Monoclinic Mg5HgSSe5 from first principles

This crystal was derived from Cd5HgSTe5 (Cm; itself made from CdTe by substitution) by replacing Cd by Mg, then replacing Te by Se.

How was it computed?
Structure relaxed by PBEsol in the program VASP. Also run on that structure: the hybrid HSE06@PBE (GPAW). Relaxed separately: the machine-learned potential MACE-MPA-0.

Computing times, on virtual CPUs of a shared server
Method | k-points | One run
PBEsol (VASP) | 6×6×3 | not given
GLLB-SC (GPAW) | 6×6×3 | 7.4 min on 2 CPUs
HSE06@PBE (GPAW) | 3×3×2 | 4.3 min on 4 CPUs
MACE-MPA-0 | n/a | under 1 s on 1 CPU
One run is the wall time to compute the 12-atom cell from scratch, at fixed geometry with those k-points, plus any analysis of its bands, orbitals and charges, which differs between methods.

Spin-orbit coupling is left out of the properties listed below, though the crystal holds Hg. The formation energy's elemental references include the S8 molecule.

Where are the atoms?
The crystal is monoclinic (Cm). Its primitive cell in POSCAR format:
Mg5HgSSe5
1.0
0 -4.2124 0
-7.6989 2.1062 -0.0436
2.6128 0 -9.5881
S Mg Se Hg
1 5 5 1
Direct
0.4032 0.8065 0.9315
0.5498 0.0996 0.107
0.2813 0.5626 0.0511
0.2223 0.4445 0.4405
0.9431 0.8862 0.3889
0.8876 0.7752 0.7949
0.6838 0.3677 0.9933
0.3486 0.6973 0.3151
0.0685 0.137 0.2607
0.0063 0.0126 0.6536
0.7434 0.4868 0.5938
0.612 0.224 0.7196

What is known of its stability?
At 0 K, MACE-MPA-0 finds no imaginary vibration in a supercell of 24 atoms.

What does the calculation predict?
Property | Method and value
Band gap (eV) | PBEsol gives 1.53, HSE06@PBE gives 2.52
Formation energy (eV/atom) | PBEsol gives −1.072, MACE-MPA-0 gives −1.102
Volume per atom (Å³) | PBEsol gives 25.95, MACE-MPA-0 gives 27.16
Bulk modulus (GPa) | MACE-MPA-0 gives 45
Harmonic-mean electron mass (m_e) | PBEsol gives 0.163

In PBEsol the gap is nearly direct; the valence edge is mainly Se p; the conduction edge is mainly Se s and Hg s.